Relaxed structures: AuCu2Zn

The outermost plane of Au on both faces of a (100) film of AuCu2Zn was replaced by Pd, Ag or Hg. The film has 16 atoms in its cell. They relaxed, at the in-plane lattice that an earlier step gave it.

A (100) film of AuCu2Zn, about 8 Å thick, relaxed in PBEsol:
16
Lattice="7.5573 0 0 0 3.7534 0 0 0 18.63" pbc="T T F"
Zn 5.668 0 6.502
Au 7.546 1.877 6.505
Cu 1.878 0 6.602
Cu 3.782 1.877 6.597
Au 3.795 0 8.389
Cu 7.553 0 8.373
Zn 1.887 1.877 8.363
Cu 5.678 1.877 8.37
Au 0.016 1.877 10.241
Cu 1.899 0 10.26
Zn 5.665 0 10.267
Cu 3.775 1.877 10.257
Cu 0.004 0 12.033
Cu 5.656 1.877 12.028
Au 3.767 0 12.125
Zn 1.89 1.877 12.128

A (100) film of AuCu2Zn, about 8 Å thick, with Pd for the outermost Au, relaxed in PBEsol:
16
Lattice="7.5573 0 0 0 3.7534 0 0 0 18.6265" pbc="T T F"
Cu 1.863 0 6.622
Zn 5.728 0 6.551
Cu 3.784 1.877 6.629
Pd 7.548 1.877 6.565
Zn 1.86 1.877 8.344
Cu 5.675 1.877 8.35
Au 3.777 0 8.417
Cu 7.553 0 8.361
Au 7.556 1.877 10.209
Cu 1.896 0 10.277
Zn 5.638 0 10.282
Cu 3.774 1.877 10.266
Cu 0.005 0 11.998
Cu 5.641 1.877 12.005
Pd 3.77 0 12.062
Zn 1.949 1.877 12.076

A (100) film of AuCu2Zn, about 8 Å thick, with Ag for the outermost Au, relaxed in PBEsol:
16
Lattice="7.5573 0 0 0 3.7534 0 0 0 18.6265" pbc="T T F"
Ag 0.004 1.877 6.407
Zn 5.612 0 6.541
Cu 1.937 0 6.627
Cu 3.778 1.877 6.627
Cu 7.546 0 8.291
Zn 1.884 1.877 8.344
Cu 5.681 1.877 8.324
Au 3.788 0 8.474
Au 0.009 1.877 10.153
Cu 1.902 0 10.303
Zn 5.662 0 10.282
Cu 3.767 1.877 10.336
Cu 7.556 0 11.999
Cu 5.716 1.877 12
Zn 1.833 1.877 12.085
Ag 3.783 0 12.219

A (100) film of AuCu2Zn, about 8 Å thick, with Hg for the outermost Au, relaxed in PBEsol:
16
Lattice="7.5573 0 0 0 3.7534 0 0 0 18.6265" pbc="T T F"
Hg 0.041 1.877 6.226
Zn 5.547 0 6.489
Cu 1.959 0 6.59
Cu 3.762 1.877 6.619
Cu 7.543 0 8.301
Cu 5.694 1.877 8.309
Zn 1.893 1.877 8.37
Au 3.79 0 8.473
Au 0.011 1.877 10.154
Cu 1.916 0 10.318
Zn 5.672 0 10.257
Cu 3.764 1.877 10.325
Cu 7.54 0 12.008
Cu 5.738 1.877 12.036
Zn 1.768 1.877 12.137
Hg 3.819 0 12.4
